Relaxed structures: SrRh2

In SrRh2, every Rh atom was replaced by Al, Pd or Ir. Each began in the structure of SrRh2, and the atoms and the lattice relaxed within its symmetry.

SrRh2 (Fd-3m), relaxed in RPBE (SIESTA):
{"group": "Fd-3m", "origin": 2, "cell": {"a": 7.835}, "sites": [["Rh", "16d", 0, 0, 0.5], ["Sr", "8a", 0.125, 0.125, 0.125]]}

SrAl2 (Fd-3m), relaxed in RPBE (SIESTA):
{"group": "Fd-3m", "origin": 2, "cell": {"a": 8.323}, "sites": [["Al", "16d", 0, 0, 0.5], ["Sr", "8a", 0.125, 0.125, 0.125]]}

SrPd2 (Fd-3m), relaxed in RPBE (SIESTA):
{"group": "Fd-3m", "origin": 2, "cell": {"a": 8.019}, "sites": [["Pd", "16d", 0, 0, 0.5], ["Sr", "8a", 0.125, 0.125, 0.125]]}

SrIr2 (Fd-3m), relaxed in RPBE (SIESTA):
{"group": "Fd-3m", "origin": 2, "cell": {"a": 7.809}, "sites": [["Ir", "16d", 0, 0, 0.5], ["Sr", "8a", 0.125, 0.125, 0.125]]}

SrPd2 (Fd-3m), held on the lattice of SrRh2, relaxed in PBEsol (VASP):
{"group": "Fd-3m", "origin": 2, "cell": {"a": 7.627}, "sites": [["Pd", "16d", 0, 0, 0.5], ["Sr", "8a", 0.125, 0.125, 0.125]]}

SrPd2 (Fd-3m), held on the lattice of SrRh2, relaxed in r2SCAN (VASP):
{"group": "Fd-3m", "origin": 2, "cell": {"a": 7.701}, "sites": [["Pd", "16d", 0, 0, 0.5], ["Sr", "8a", 0.125, 0.125, 0.125]]}

SrPd2 (Fd-3m), held on the lattice of SrRh2, relaxed in RPBE (SIESTA):
{"group": "Fd-3m", "origin": 2, "cell": {"a": 7.835}, "sites": [["Pd", "16d", 0, 0, 0.5], ["Sr", "8a", 0.125, 0.125, 0.125]]}
